Relaxed structures: LaRhPdSbAs

Superlattices of LaRhPdSbAs and LaRhPdBiAs were built with (100) interfaces. Each has n planes of Sb and then n of Bi, and n was varied. Indices refer to the conventional cell of the ordered crystal (P4/nmm). Each stands free: its atoms and lattice relaxed, so the two kinds of layer share one in-plane lattice. The two pure crystals are given unstrained, in the same structure.

La2Rh2Pd2BiSbAs2 (P4mm), 1 + 1 superlattice, relaxed in PBEsol (VASP):
{"group": "P4mm", "cell": {"a": 4.499, "c": 10.162}, "sites": [["As", "2c", 0, 0.5, 0.5027], ["Bi", "1a", 0, 0, 0.1446], ["La", "1a", 0, 0, 0.7332], ["La", "1b", 0.5, 0.5, 0.2727], ["Pd", "2c", 0, 0.5, 0.9913], ["Rh", "1a", 0, 0, 0.4072], ["Rh", "1b", 0.5, 0.5, 0.6001], ["Sb", "1b", 0.5, 0.5, 0.8543]]}

La2Rh2Pd2BiSbAs2 (P21/m), 2 + 2 superlattice, relaxed in PBEsol (VASP):
{"group": "P2_1/m", "cell": {"a": 8.99, "b": 4.499, "c": 10.168, "beta": 90.73}, "sites": [["As", "2e", 0.1249, 0.75, 0.4991], ["As", "2e", 0.3753, 0.25, 0.5008], ["Bi", "2e", 0.1189, 0.25, 0.1414], ["La", "2e", 0.1304, 0.25, 0.7307], ["La", "2e", 0.3741, 0.75, 0.2692], ["Pd", "2e", 0.1474, 0.75, 0.9946], ["Pd", "2e", 0.3796, 0.25, 0.9922], ["Rh", "2e", 0.1239, 0.25, 0.4042], ["Rh", "2e", 0.3763, 0.75, 0.5977], ["Sb", "2e", 0.3835, 0.75, 0.8509]]}

LaRhPdBiAs (P4/nmm), relaxed in PBEsol (VASP):
{"group": "P4/nmm", "origin": 2, "cell": {"a": 4.531, "c": 10.229}, "sites": [["As", "2b", 0.25, 0.75, 0.5], ["Bi", "2c", 0.25, 0.25, 0.1468], ["La", "2c", 0.25, 0.25, 0.7274], ["Pd", "2a", 0.25, 0.75, 0], ["Rh", "2c", 0.25, 0.25, 0.4074]]}
